Relaxed structures: Hf4SnS6Se4

In Hf4SnS6Se4 at 0.5 GPa, every Hf atom was replaced by Ti, Mo or Pt. Each began in the structure of Hf4SnS6Se4, and the atoms and the lattice relaxed at 0.5 GPa within its symmetry.

Hf4SnS6Se4 (P3m1), at 0.5 GPa, relaxed in r2SCAN+rVV10 (VASP):
{"group": "P3m1", "cell": {"a": 3.676, "c": 29.791}, "sites": [["Hf", "1a", 0, 0, 0.2072], ["Hf", "1a", 0, 0, 0.3996], ["Hf", "1a", 0, 0, 0.6011], ["Hf", "1a", 0, 0, 0.8019], ["S", "1b", "1/3", "2/3", 0.2537], ["S", "1b", "1/3", "2/3", 0.4469], ["S", "1b", "1/3", "2/3", 0.6476], ["S", "1b", "1/3", "2/3", 0.8483], ["S", "1c", "2/3", "1/3", 0.3523], ["S", "1c", "2/3", "1/3", 0.9468], ["Se", "1b", "1/3", "2/3", 0.0503], ["Se", "1c", "2/3", "1/3", 0.1532], ["Se", "1c", "2/3", "1/3", 0.5472], ["Se", "1c", "2/3", "1/3", 0.7479], ["Sn", "1a", 0, 0, 0.996]]}

Ti4SnS6Se4 (P3m1), at 0.5 GPa, relaxed in r2SCAN+rVV10 (VASP):
{"group": "P3m1", "cell": {"a": 3.52, "c": 29.317}, "sites": [["S", "1b", "1/3", "2/3", 0.2566], ["S", "1b", "1/3", "2/3", 0.447], ["S", "1b", "1/3", "2/3", 0.6453], ["S", "1b", "1/3", "2/3", 0.8439], ["S", "1c", "2/3", "1/3", 0.3541], ["S", "1c", "2/3", "1/3", 0.9435], ["Se", "1b", "1/3", "2/3", 0.0523], ["Se", "1c", "2/3", "1/3", 0.1581], ["Se", "1c", "2/3", "1/3", 0.5468], ["Se", "1c", "2/3", "1/3", 0.7454], ["Sn", "1a", 0, 0, 0.9953], ["Ti", "1a", 0, 0, 0.2118], ["Ti", "1a", 0, 0, 0.4006], ["Ti", "1a", 0, 0, 0.6004], ["Ti", "1a", 0, 0, 0.7991]]}

Ti4SnS6Se4 (P3m1), at 0.5 GPa, relaxed in rev-vdW-DF2 (VASP):
{"group": "P3m1", "cell": {"a": 3.502, "c": 29.067}, "sites": [["S", "1b", "1/3", "2/3", 0.258], ["S", "1b", "1/3", "2/3", 0.4483], ["S", "1b", "1/3", "2/3", 0.646], ["S", "1b", "1/3", "2/3", 0.8444], ["S", "1c", "2/3", "1/3", 0.3534], ["S", "1c", "2/3", "1/3", 0.9417], ["Se", "1b", "1/3", "2/3", 0.0542], ["Se", "1c", "2/3", "1/3", 0.1573], ["Se", "1c", "2/3", "1/3", 0.5453], ["Se", "1c", "2/3", "1/3", 0.7437], ["Sn", "1a", 0, 0, 0.995], ["Ti", "1a", 0, 0, 0.2126], ["Ti", "1a", 0, 0, 0.4009], ["Ti", "1a", 0, 0, 0.6003], ["Ti", "1a", 0, 0, 0.7988]]}

Mo4SnS6Se4 (P3m1), at 0.5 GPa, relaxed in r2SCAN+rVV10 (VASP):
{"group": "P3m1", "cell": {"a": 3.383, "c": 29.808}, "sites": [["Mo", "1a", 0, 0, 0.2124], ["Mo", "1a", 0, 0, 0.4004], ["Mo", "1a", 0, 0, 0.5998], ["Mo", "1a", 0, 0, 0.7982], ["S", "1b", "1/3", "2/3", 0.2607], ["S", "1b", "1/3", "2/3", 0.4496], ["S", "1b", "1/3", "2/3", 0.6481], ["S", "1b", "1/3", "2/3", 0.8466], ["S", "1c", "2/3", "1/3", 0.3512], ["S", "1c", "2/3", "1/3", 0.9425], ["Se", "1b", "1/3", "2/3", 0.0527], ["Se", "1c", "2/3", "1/3", 0.1565], ["Se", "1c", "2/3", "1/3", 0.544], ["Se", "1c", "2/3", "1/3", 0.7425], ["Sn", "1a", 0, 0, 0.9949]]}

Mo4SnS6Se4 (P3m1), at 0.5 GPa, relaxed in rev-vdW-DF2 (VASP):
{"group": "P3m1", "cell": {"a": 3.365, "c": 29.612}, "sites": [["Mo", "1a", 0, 0, 0.2127], ["Mo", "1a", 0, 0, 0.4003], ["Mo", "1a", 0, 0, 0.5996], ["Mo", "1a", 0, 0, 0.7982], ["S", "1b", "1/3", "2/3", 0.2621], ["S", "1b", "1/3", "2/3", 0.4506], ["S", "1b", "1/3", "2/3", 0.649], ["S", "1b", "1/3", "2/3", 0.8477], ["S", "1c", "2/3", "1/3", 0.3501], ["S", "1c", "2/3", "1/3", 0.9409], ["Se", "1b", "1/3", "2/3", 0.0549], ["Se", "1c", "2/3", "1/3", 0.1554], ["Se", "1c", "2/3", "1/3", 0.5424], ["Se", "1c", "2/3", "1/3", 0.7411], ["Sn", "1a", 0, 0, 0.9948]]}

Pt4SnS6Se4 (P3m1), at 0.5 GPa, relaxed in r2SCAN+rVV10 (VASP):
{"group": "P3m1", "cell": {"a": 3.641, "c": 26.442}, "sites": [["Pt", "1a", 0, 0, 0.221], ["Pt", "1a", 0, 0, 0.402], ["Pt", "1a", 0, 0, 0.5957], ["Pt", "1a", 0, 0, 0.7894], ["S", "1b", "1/3", "2/3", 0.266], ["S", "1b", "1/3", "2/3", 0.4466], ["S", "1b", "1/3", "2/3", 0.6411], ["S", "1b", "1/3", "2/3", 0.8349], ["S", "1c", "2/3", "1/3", 0.3575], ["S", "1c", "2/3", "1/3", 0.939], ["Se", "1b", "1/3", "2/3", 0.0567], ["Se", "1c", "2/3", "1/3", 0.1705], ["Se", "1c", "2/3", "1/3", 0.5455], ["Se", "1c", "2/3", "1/3", 0.7394], ["Sn", "1a", 0, 0, 0.9946]]}

Pt4SnS6Se4 (P3m1), at 0.5 GPa, relaxed in rev-vdW-DF2 (VASP):
{"group": "P3m1", "cell": {"a": 3.676, "c": 25.396}, "sites": [["Pt", "1a", 0, 0, 0.2226], ["Pt", "1a", 0, 0, 0.4037], ["Pt", "1a", 0, 0, 0.5956], ["Pt", "1a", 0, 0, 0.7873], ["S", "1b", "1/3", "2/3", 0.2693], ["S", "1b", "1/3", "2/3", 0.4499], ["S", "1b", "1/3", "2/3", 0.6427], ["S", "1b", "1/3", "2/3", 0.8344], ["S", "1c", "2/3", "1/3", 0.3573], ["S", "1c", "2/3", "1/3", 0.9353], ["Se", "1b", "1/3", "2/3", 0.0594], ["Se", "1c", "2/3", "1/3", 0.17], ["Se", "1c", "2/3", "1/3", 0.5434], ["Se", "1c", "2/3", "1/3", 0.7354], ["Sn", "1a", 0, 0, 0.9938]]}
